Relaxed structures: Rb2TeI6

One point defect at a time was put into Rb2TeI6: Te vacancy; I vacancy (3-fold site). The perfect cell has 36 atoms. Its lattice was held, and the atoms relaxed.

Rb2TeI6 (P4/mnc), relaxed in HSE06:
{"group": "P4/mnc", "cell": {"a": 8.197, "c": 12.316}, "sites": [["I", "4e", 0, 0, 0.2388], ["I", "8h", 0.1996, 0.2977, 0], ["Rb", "4d", 0, 0.5, 0.25], ["Te", "2a", 0, 0, 0]]}

Rb2TeI6 (P4/mnc), relaxed in PBEsol:
{"group": "P4/mnc", "cell": {"a": 7.872, "c": 12.152}, "sites": [["I", "4e", 0, 0, 0.2422], ["I", "8h", 0.1888, 0.2935, 0.5], ["Rb", "4d", 0, 0.5, 0.25], ["Te", "2a", 0, 0, 0]]}

Rb2TeI6 (P4/mnc), relaxed in r2SCAN+D4:
{"group": "P4/mnc", "cell": {"a": 8.011, "c": 12.233}, "sites": [["I", "4e", 0, 0, 0.2421], ["I", "8h", 0.1928, 0.2961, 0.5], ["Rb", "4d", 0, 0.5, 0.25], ["Te", "2a", 0, 0, 0]]}

A neutral Te vacancy in Rb2TeI6 (P4/mnc), 36-atom cell, relaxed in HSE06 (doubtful: the cell, or its vacuum, may be too small for this result):
35
Lattice="-8.1972 8.1972 0 -8.1972 -8.1972 0 8.1972 0 12.3156" pbc="T T T"
I -8.183 0.015 2.913
I -4.103 -4.083 3.197
I -0.01 -0.003 3.218
I -4.102 4.07 3.199
Rb -8.183 -4.489 3.506
Rb -12.696 -0.034 3.48
Rb -3.724 0.018 3.508
Rb -8.234 4.484 3.483
I -10.252 -2.023 6.035
I -10.218 2.048 6.042
I -6.183 -2.06 6.069
I -6.145 2.013 6.078
Te -4.1 -4.104 6.151
I 2.015 -2.059 6.229
I 2.053 2.011 6.232
Te -4.1 4.094 6.152
I -2.055 -2.024 6.262
I -2.021 2.049 6.264
Rb 0.013 -4.483 8.8
Rb -4.5 -0.038 8.824
Rb 4.474 0.017 8.795
Rb -0.039 4.489 8.817
I -4.101 -4.121 9.105
I -8.209 -0.001 9.085
I -4.1 4.122 9.106
I 0.012 0.001 9.39
I -1.293 -5.745 12.312
I -0.749 -2.991 12.313
I 5.755 -1.293 12.311
I 2.993 -0.749 12.31
Te 0.009 0.01 12.309
I -2.983 0.777 12.309
I -5.739 1.346 12.308
I 0.783 2.988 12.307
I 1.354 5.745 12.307

A neutral Te vacancy in Rb2TeI6 (P4/mnc), 36-atom cell, relaxed in r2SCAN (doubtful: the cell, or its vacuum, may be too small for this result):
35
Lattice="-8.1034 8.1034 0 -8.1034 -8.1034 0 8.1034 0 12.3146" pbc="T T T"
I -8.062 0.019 2.93
I -4.059 -4.031 3.162
I -0.016 -0.003 3.242
I -4.067 4.017 3.163
Rb -8.099 -4.388 3.484
Rb -12.506 -0.032 3.462
Rb -3.74 0.011 3.502
Rb -8.139 4.377 3.478
I -10.101 -1.971 6.025
I -10.077 1.988 6.038
I -6.142 -1.998 6.078
I -6.114 1.962 6.093
Te -4.057 -4.057 6.151
I 1.96 -1.999 6.228
I 1.988 1.962 6.22
Te -4.057 4.046 6.151
I -1.997 -1.973 6.267
I -1.973 1.987 6.261
Rb 0.002 -4.383 8.821
Rb -4.397 -0.032 8.843
Rb 4.369 0.008 8.797
Rb -0.036 4.383 8.82
I -4.06 -4.083 9.14
I -8.119 0.001 9.06
I -4.05 4.077 9.14
I 0.027 0.008 9.372
I -1.355 -5.793 12.31
I -0.781 -2.977 12.312
I 5.83 -1.355 12.307
I 3.019 -0.788 12.307
Te 0.022 0.012 12.308
I -2.964 0.805 12.311
I -5.786 1.371 12.31
I 0.816 3.003 12.304
I 1.379 5.822 12.306

A neutral I vacancy (3-fold site) in Rb2TeI6 (P4/mnc), 36-atom cell, spin-polarized, relaxed in HSE06:
35
Lattice="-8.1972 8.1972 0 -8.1972 -8.1972 0 8.1972 0 12.3156" pbc="T T T"
Te -8.045 -8.008 0
I -9.765 -2.553 0
I -5.801 -1.726 0
I -13.881 -1.527 0
Te -8.223 -0.092 0
I -10.646 1.604 0
I -2.305 1.798 0
I -6.499 2.338 0
I -9.986 5.805 0
Rb -8.248 4.024 2.833
Rb -3.767 -0.271 2.927
I -8.267 -0.067 2.941
I 0.2 0.255 2.933
I -4.346 -4.345 3.16
Rb -12.253 -0.048 3.182
I -4.017 4.31 3.292
Rb -8.293 -3.983 3.42
I -1.75 -2.446 5.798
I -6.599 2.481 5.944
I -5.794 -1.666 5.986
Te -4.185 -4.108 6.107
I -2.513 1.669 6.079
I -2.513 -6.528 6.237
Te -4.185 4.089 6.209
I 2.403 -1.666 6.33
I 1.598 2.481 6.372
I -1.75 5.751 6.517
Rb -0.096 -3.983 8.895
I -4.017 -3.887 9.024
Rb -4.056 -0.048 9.133
I -4.346 3.852 9.155
Rb 4.43 -0.271 9.388
I -0.07 -0.067 9.375
I -7.997 0.255 9.382
Rb -0.051 4.024 9.482

A neutral I vacancy (3-fold site) in Rb2TeI6 (P4/mnc), 36-atom cell, spin-polarized, relaxed in PBEsol:
35
Lattice="-7.8722 7.8722 0 -7.8722 -7.8722 0 7.8722 0 12.1523" pbc="T T T"
Te -7.756 -7.743 0
I -9.434 -2.537 0
I -5.464 -1.673 0
I -13.272 -1.593 0
Te -7.89 -0.052 0
I -10.351 1.619 0
I -2.347 1.728 0
I -6.211 2.391 0
I -9.683 5.438 0
Rb -3.792 -0.099 2.949
I -7.885 -0.026 2.943
I 0.149 0.167 2.934
Rb -7.896 3.967 2.886
I -4.039 -4.061 3.101
Rb -11.733 -0.081 3.098
Rb -7.919 -3.862 3.225
I -3.912 3.989 3.158
I -1.548 -2.301 5.915
I -5.592 -1.492 5.996
I -2.343 1.483 6.035
I -6.441 2.319 5.967
Te -3.993 -3.955 6.052
I -10.216 1.483 6.117
Te -3.993 3.917 6.1
I 2.28 -1.492 6.156
I 1.431 2.319 6.185
I -1.548 5.571 6.237
Rb -0.047 -3.863 8.928
I -3.912 -3.883 8.994
Rb -3.861 -0.081 9.054
I -4.039 3.811 9.051
Rb 4.08 -0.099 9.203
I -0.012 -0.026 9.209
I -7.723 0.167 9.218
Rb -0.024 3.967 9.267

A neutral I vacancy (3-fold site) in Rb2TeI6 (P4/mnc), 36-atom cell, spin-polarized, relaxed in r2SCAN:
35
Lattice="-8.1034 8.1034 0 -8.1034 -8.1034 0 8.1034 0 12.3146" pbc="T T T"
Te -7.958 -7.936 0
I -9.687 -2.553 0
I -5.691 -1.715 0
I -13.7 -1.581 0
Te -8.128 -0.065 0
I -10.596 1.613 0
I -2.343 1.768 0
I -6.419 2.389 0
I -9.902 5.674 0
Rb -8.134 4.061 2.895
Rb -3.846 -0.156 2.967
I -8.141 -0.046 2.967
I 0.18 0.205 2.957
I -4.218 -4.228 3.152
Rb -12.082 -0.083 3.157
I -4.008 4.153 3.229
Rb -8.178 -3.968 3.318
I -1.664 -2.393 5.928
I -6.571 2.42 6.005
Te -4.122 -4.07 6.126
I -5.736 -1.597 6.053
I -2.447 1.592 6.103
I -2.447 -6.511 6.211
Te -4.122 4.033 6.188
I 2.367 -1.597 6.262
I 1.532 2.42 6.31
I -1.664 5.71 6.387
Rb -0.075 -3.968 8.997
I -4.008 -3.951 9.085
Rb -3.978 -0.083 9.158
I -4.218 3.876 9.163
Rb 4.257 -0.156 9.347
I -0.038 -0.046 9.348
I -7.923 0.205 9.358
Rb -0.031 4.061 9.419

A neutral I vacancy (3-fold site) in Rb2TeI6 (P4/mnc), 36-atom cell, spin-polarized, relaxed in r2SCAN+D4:
35
Lattice="-8.0113 8.0113 0 -8.0113 -8.0113 0 8.0113 0 12.2333" pbc="T T T"
Te -7.848 -7.821 0
I -9.609 -2.539 0
I -5.633 -1.742 0
I -13.523 -1.581 0
Te -8.046 -0.063 0
I -10.505 1.622 0
I -2.34 1.761 0
I -6.315 2.372 0
I -9.79 5.612 0
Rb -3.818 -0.156 2.938
Rb -8.016 4.036 2.872
I -8.051 -0.037 2.962
I 0.185 0.206 2.952
I -4.17 -4.187 3.114
Rb -11.944 -0.08 3.134
I -3.966 4.097 3.194
Rb -8.072 -3.924 3.271
I -1.615 -2.364 5.889
I -5.678 -1.551 6.012
I -6.53 2.386 5.962
Te -4.076 -4.028 6.085
I -2.416 1.539 6.058
Te -4.076 3.983 6.148
I 2.333 -1.551 6.221
I -10.427 1.539 6.176
I 1.481 2.386 6.271
I -1.615 5.647 6.344
I -3.966 -3.914 9.039
Rb -0.061 -3.924 8.962
Rb -3.932 -0.08 9.099
I -4.17 3.824 9.12
Rb 4.193 -0.156 9.295
I -0.04 -0.037 9.272
I -7.826 0.206 9.281
Rb -0.005 4.036 9.362
